Relaxed structures: Mg3ZnO4

One point defect at a time was put into Mg3ZnO4: O vacancy (next to 6 Mg); Mg vacancy. The perfect cell has 32 atoms. Its lattice was held, and the atoms relaxed.

A neutral O vacancy (next to 6 Mg) in Mg3ZnO4 (Pm-3m), 32-atom cell, relaxed in PBEsol (GPAW):
{"group": "Im-3m", "cell": {"a": 8.463}, "sites": [["Mg", "12d", 0, 0.25, 0.5], ["Mg", "12e", 0, 0, 0.252], ["O", "6b", 0, 0, 0.5], ["O", "24h", 0, 0.2506, 0.2506], ["Zn", "8c", 0.25, 0.25, 0.25]]}
